Relaxed structures: GeSi15

One point defect at a time was put into GeSi15: Si vacancy (site 1 of 7); Si vacancy (site 6 of 7). The perfect cell has 32 atoms. Its lattice was held, and the atoms relaxed.

A neutral Si vacancy (site 1 of 7) in GeSi15 (R3), 32-atom cell, relaxed in r2SCAN:
31
Lattice="0 5.4437 7.6919 4.7144 2.7218 -7.6919 -4.7144 2.7218 -7.6919" pbc="T T T"
Ge -0.022 5.371 -13.672
Si 0.023 5.445 -11.293
Si -2.362 4.029 -8.674
Si 1.431 3.479 -8.283
Si 0.909 7.508 -8.305
Si -0.095 5.283 -8.015
Si -3.658 4.77 -6.468
Si 2.322 2.392 -6.372
Si 1.474 8.943 -6.427
Si -0.037 5.431 -5.659
Si -0.959 3.27 -5.174
Si 2.355 5.652 -5.209
Si -1.418 7.38 -5.158
Si 0.933 2.108 -4.472
Si -3.294 6.17 -4.486
Si 2.367 7.868 -4.435
Si -2.356 2.969 -3.272
Si 3.267 4.571 -3.212
Si -1.041 8.802 -3.182
Si 1.438 3.283 -2.468
Si -2.394 5.149 -2.515
Si 0.887 7.626 -2.524
Ge 0.018 5.331 -2.152
Si -1.418 1.919 -1.357
Si 3.787 6.03 -1.333
Si -0.013 5.489 0.226
Si -1.404 7.492 0.522
Si -0.87 3.236 0.571
Si 2.356 5.656 0.561
Si 0.034 5.387 3.693
Si 0.088 5.536 6.046

A neutral Si vacancy (site 1 of 7) in GeSi15 (R3), 32-atom cell, relaxed in PBEsol:
31
Lattice="0 5.4072 7.6383 4.6828 2.7036 -7.6383 -4.6828 2.7036 -7.6383" pbc="T T T"
Ge -0.01 5.35 -13.579
Si 0.008 5.398 -11.164
Si -2.345 3.988 -8.614
Si 1.404 3.469 -8.224
Si 0.902 7.442 -8.245
Si -0.142 5.255 -8.01
Si -3.574 4.738 -6.445
Si 1.464 8.873 -6.389
Si 2.304 2.42 -6.311
Si -0.044 5.403 -5.633
Si -0.973 3.256 -5.162
Si 2.338 5.589 -5.181
Si -1.394 7.346 -5.124
Si -3.275 6.116 -4.46
Si 0.933 2.099 -4.419
Si 2.352 7.827 -4.4
Si -2.338 2.91 -3.263
Si 3.238 4.55 -3.178
Si -1.086 8.735 -3.144
Si -2.385 5.102 -2.501
Si 0.878 7.569 -2.505
Si 1.42 3.235 -2.397
Ge 0.02 5.287 -2.148
Si -1.373 1.904 -1.355
Si 3.752 6.011 -1.325
Si -0.016 5.46 0.253
Si -1.389 7.46 0.47
Si -0.854 3.218 0.57
Si 2.342 5.634 0.563
Si 0.041 5.342 3.652
Si 0.134 5.488 6.024

A neutral Si vacancy (site 6 of 7) in GeSi15 (R3), 32-atom cell, relaxed in r2SCAN:
31
Lattice="0 5.4437 7.6919 4.7144 2.7218 -7.6919 -4.7144 2.7218 -7.6919" pbc="T T T"
Ge -0.022 5.444 -13.647
Si 0.023 5.517 -11.268
Si -2.362 4.101 -8.649
Si 1.432 3.55 -8.257
Si 0.909 7.579 -8.28
Si -0.094 5.354 -7.99
Si -3.657 4.842 -6.444
Si 1.474 9.015 -6.402
Si 2.322 2.464 -6.347
Si -0.037 5.503 -5.635
Si 2.356 5.724 -5.184
Si -0.959 3.341 -5.149
Si -1.418 7.452 -5.133
Si -3.294 6.241 -4.461
Si 0.934 2.18 -4.447
Si 2.368 7.939 -4.41
Si -2.355 3.04 -3.247
Si 3.268 4.642 -3.187
Si -1.041 8.874 -3.156
Si -2.394 5.221 -2.49
Si 0.888 7.698 -2.498
Si 1.438 3.355 -2.443
Ge 0.018 5.403 -2.127
Si -1.417 1.991 -1.332
Si 3.787 6.102 -1.308
Si -0.013 5.561 0.252
Si -1.404 7.563 0.547
Si -0.869 3.307 0.596
Si 2.356 5.728 0.586
Si 0.033 5.459 3.719
Si 0.088 5.607 6.072
